Relaxed structures: C

In pure C, one C atom in 54 was replaced by As or Sb. All runs used one cell of 54 atoms, in which the atoms and the lattice relaxed.

As substituting for C in C (Fd-3m), 1 in 54, relaxed in PBE (VASP):
{"group": "F-43m", "cell": {"a": 10.863}, "sites": [["As", "4a", 0, 0, 0], ["C", "4d", 0.25, 0.25, 0.75], ["C", "16e", 0.0832, 0.0832, 0.4168], ["C", "16e", 0.0949, 0.0949, 0.0949], ["C", "16e", 0.1665, 0.1665, 0.3335], ["C", "16e", 0.1666, 0.1666, 0.6666], ["C", "24f", 0, 0, 0.3338], ["C", "24g", 0.0829, 0.25, 0.25], ["C", "48h", 0.0011, 0.1694, 0.1694], ["C", "48h", 0.0831, 0.0831, 0.7493]]}

Sb substituting for C in C (Fd-3m), 1 in 54, relaxed in PBE (VASP):
{"group": "F-43m", "cell": {"a": 10.937}, "sites": [["C", "4d", 0.25, 0.25, 0.75], ["C", "16e", 0.0832, 0.0832, 0.4168], ["C", "16e", 0.1002, 0.1002, 0.1002], ["C", "16e", 0.1664, 0.1664, 0.3336], ["C", "16e", 0.1666, 0.1666, 0.6666], ["C", "24f", 0, 0, 0.334], ["C", "24g", 0.0824, 0.25, 0.25], ["C", "48h", 0.0021, 0.1705, 0.1705], ["C", "48h", 0.0829, 0.0829, 0.749], ["Sb", "4a", 0, 0, 0]]}
